Computed properties of Pb4HfSnSb2O13 (Cm)

This crystal was derived from Pb4Hf2Sb2O13 (Imm2) by replacing 50% of the Hf by Sn in an ordered pattern.

We optimised the atoms and lattice with plane-wave PBEsol in VASP, keeping the symmetry. We then ran the hybrid PBEsol0 (VASP) on the result. For comparison we relaxed it with the machine-learned potential SevenNet-l3i5.

Computing times, on virtual CPUs of a shared server
Method | k-points | One run
PBEsol (VASP) | 4×4×4 | 2.1 min on 6 CPUs
mBJ (VASP) | 4×4×4 | 5 min on 8 CPUs
PBEsol0 (VASP) | 2×2×2 | 8.5 min on 12 CPUs
SevenNet-l3i5 | n/a | 1.5 s on 1 CPU
One run is the wall time to compute the 21-atom cell from scratch, at fixed geometry with those k-points, plus any analysis of its bands, orbitals and charges, which differs between methods.

Spin-orbit coupling is left out of the properties listed below, though the crystal holds Pb.

data_Pb4HfSnSb2O13
_symmetry_space_group_name_H-M 'Cm'
_symmetry_Int_Tables_number 8
_cell_length_a 12.973
_cell_length_b 7.521
_cell_length_c 7.509
_cell_angle_alpha 90
_cell_angle_beta 125.09
_cell_angle_gamma 90
loop_
_atom_site_label
_atom_site_fract_x
_atom_site_fract_y
_atom_site_fract_z
O1 0.9207 0 0.9227
O2 0.32 0 0.3215
O3 0.1265 0.2068 0.3221
O4 0.1265 0.2026 0.9355
O5 0.0757 0 0.5744
O6 0.6828 0 0.182
O7 0.3751 0.2947 0.1827
O8 0.3745 0.3002 0.5644
O9 0.6212 0 0.6208
Sb1 0.2507 0.2507 0.2508
Sn1 0.9998 0 0.2502
Hf1 0.0005 0 0.7498
Pb1 0.4987 0 0.7508
Pb2 0.4977 0 0.2437
Pb3 0.2506 0.2502 0.749

Band gap (eV): PBEsol gives 1.40, PBEsol0 gives 3.11
Formation energy (eV/atom): PBEsol gives −1.810, SevenNet-l3i5 gives −1.720
Volume per atom (Å³): PBEsol gives 14.27, SevenNet-l3i5 gives 14.80
Bulk modulus (GPa): SevenNet-l3i5 gives 127
Harmonic-mean electron mass (m_e): PBEsol gives 0.310

In PBEsol the gap is indirect; the valence edge is mainly O p and Pb s.

At 0 K, SevenNet-l3i5 finds no imaginary vibration at the zone centre.